Relaxed structures: Cu2ZnSnSe4

In Cu2ZnSnSe4, one Sn atom in 4 was replaced by Na, P or Ir. All runs used one cell of 32 atoms, in which the atoms and the lattice relaxed.

Na substituting for Sn in Cu2ZnSnSe4 (I-42m), 1 in 4, spin-polarized, relaxed in r2SCAN (VASP):
{"group": "I-4m2", "cell": {"a": 8.025, "c": 23.02}, "sites": [["Cu", "16j", 0.2433, 0.2519, 0.3754], ["Na", "2a", 0, 0, 0], ["Se", "8i", 0, 0.2337, 0.3137], ["Se", "8i", 0, 0.2467, 0.8198], ["Se", "8i", 0, 0.2601, 0.566], ["Se", "8i", 0, 0.2678, 0.0715], ["Sn", "2b", 0, 0, 0.5], ["Sn", "2c", 0, 0.5, 0.25], ["Sn", "2d", 0, 0.5, 0.75], ["Zn", "4e", 0, 0, 0.2441], ["Zn", "4f", 0, 0.5, 0.006]]}

Na substituting for Sn in Cu2ZnSnSe4 (I-42m), 1 in 4, spin-polarized, relaxed in PBEsol (VASP):
{"group": "I-4m2", "cell": {"a": 8.007, "c": 22.721}, "sites": [["Cu", "16j", 0.2439, 0.2509, 0.3752], ["Na", "2a", 0, 0, 0], ["Se", "8i", 0, 0.2325, 0.3149], ["Se", "8i", 0, 0.2447, 0.8207], ["Se", "8i", 0, 0.2616, 0.5671], ["Se", "8i", 0, 0.2699, 0.0722], ["Sn", "2b", 0, 0, 0.5], ["Sn", "2c", 0, 0.5, 0.25], ["Sn", "2d", 0, 0.5, 0.75], ["Zn", "4e", 0, 0, 0.2446], ["Zn", "4f", 0, 0.5, 0.005]]}

P substituting for Sn in Cu2ZnSnSe4 (I-42m), 1 in 4, relaxed in r2SCAN (VASP):
{"group": "I-4m2", "cell": {"a": 8.021, "c": 22.636}, "sites": [["Cu", "16j", 0.2432, 0.2464, 0.1229], ["P", "2a", 0, 0, 0], ["Se", "8i", 0, 0.2382, 0.8162], ["Se", "8i", 0, 0.2453, 0.3196], ["Se", "8i", 0, 0.2471, 0.0621], ["Se", "8i", 0, 0.2585, 0.5677], ["Sn", "2b", 0, 0, 0.5], ["Sn", "2c", 0, 0.5, 0.25], ["Sn", "2d", 0, 0.5, 0.75], ["Zn", "4e", 0, 0, 0.2534], ["Zn", "4f", 0, 0.5, 0.501]]}

P substituting for Sn in Cu2ZnSnSe4 (I-42m), 1 in 4, relaxed in PBEsol (VASP):
{"group": "I-4m2", "cell": {"a": 7.996, "c": 22.376}, "sites": [["Cu", "16j", 0.2438, 0.2458, 0.123], ["P", "2a", 0, 0, 0], ["Se", "8i", 0, 0.2359, 0.8168], ["Se", "8i", 0, 0.2445, 0.321], ["Se", "8i", 0, 0.2467, 0.0626], ["Se", "8i", 0, 0.2607, 0.5687], ["Sn", "2b", 0, 0, 0.5], ["Sn", "2c", 0, 0.5, 0.25], ["Sn", "2d", 0, 0.5, 0.75], ["Zn", "4e", 0, 0, 0.254], ["Zn", "4f", 0, 0.5, 0.5008]]}

Ir substituting for Sn in Cu2ZnSnSe4 (I-42m), 1 in 4, relaxed in r2SCAN (VASP):
{"group": "I-4m2", "cell": {"a": 8.029, "c": 22.509}, "sites": [["Cu", "16j", 0.243, 0.2481, 0.1225], ["Ir", "2a", 0, 0, 0], ["Se", "8i", 0, 0.2376, 0.8168], ["Se", "8i", 0, 0.2425, 0.062], ["Se", "8i", 0, 0.2446, 0.3201], ["Se", "8i", 0, 0.2608, 0.567], ["Sn", "2b", 0, 0, 0.5], ["Sn", "2c", 0, 0.5, 0.25], ["Sn", "2d", 0, 0.5, 0.75], ["Zn", "4e", 0, 0, 0.2529], ["Zn", "4f", 0, 0.5, 0.0023]]}

Ir substituting for Sn in Cu2ZnSnSe4 (I-42m), 1 in 4, relaxed in PBEsol (VASP):
{"group": "I-4m2", "cell": {"a": 7.994, "c": 22.288}, "sites": [["Cu", "16j", 0.2442, 0.2476, 0.1227], ["Ir", "2a", 0, 0, 0], ["Se", "8i", 0, 0.2358, 0.8175], ["Se", "8i", 0, 0.2413, 0.0626], ["Se", "8i", 0, 0.2433, 0.3213], ["Se", "8i", 0, 0.263, 0.5676], ["Sn", "2b", 0, 0, 0.5], ["Sn", "2c", 0, 0.5, 0.25], ["Sn", "2d", 0, 0.5, 0.75], ["Zn", "4e", 0, 0, 0.2532], ["Zn", "4f", 0, 0.5, 0.0031]]}
